TaGeC2 (P63mc)

This crystal was modelled from TiSiC2 (P63mc; itself made from SiC by substitution) by replacing Ti by Ta, then replacing Si by Ge.

Method
LDA: plane-wave DFT (our DFT code), gave the structure
PET-MAD-S 1.6: machine-learned potential, relaxed for itself
r2SCAN: meta-GGA DFT (our DFT code), relaxed for itself
PBEsol: plane-wave DFT (VASP), relaxed for itself

Computing times, on virtual CPUs of a shared Intel Xeon (Granite Rapids) server
Method | k-points | One run
LDA (our DFT code) | 13×13×4 | 86 s on 1 CPU
PBEsol (VASP) | 13×13×4 | not given
r2SCAN (our DFT code) | 13×13×4 | 34 s on 1 CPU
PET-MAD-S 1.6 | n/a | under 1 s on 1 CPU
One run is the wall time to compute the 8-atom cell from scratch, at fixed geometry with those k-points, plus any analysis of its bands, orbitals and charges, which differs between methods.

The density of states is a broadened average over interpolated bands, and can be 20% or more from the value at the Fermi level itself. The formation energy's elemental references include diamond-cubic C.

Properties
Property | LDA | PET-MAD-S 1.6 | r2SCAN | PBEsol
Formation energy (eV/atom) | 0.394 | 0.264 | 0.272 | 0.390
Volume per atom (Å³) | 12.83 | 13.24 | 13.25 | 13.26
Bulk modulus (GPa) | 188 | 183 | n/a | n/a
Density of states at E_F (states/eV per atom) | 0.29 | n/a | 0.28 | 0.29
Shear modulus (GPa) | 90 | 85 | n/a | n/a
Highest phonon at Γ (cm⁻¹) | 653 | 701 | 641 | n/a

It has no band gap in LDA, and the states at the Fermi level are mainly Ta d.

Stability
At 0 K, LDA finds no imaginary vibration at the zone centre. In LDA it is unstable against its elements.

Structure
The crystal is hexagonal (P63mc). Its primitive cell in extended XYZ format, in Å:
8
Lattice="3.2509 0 0 -1.6255 2.8154 0 0 0 11.2175" pbc="T T T"
C 1.625 0.938 8.48
C 0 1.877 2.871
C 0 0 5.553
C 0 0 11.162
Ge 1.625 0.938 10.55
Ge 0 1.877 4.941
Ta 0 0 7.678
Ta 0 0 2.07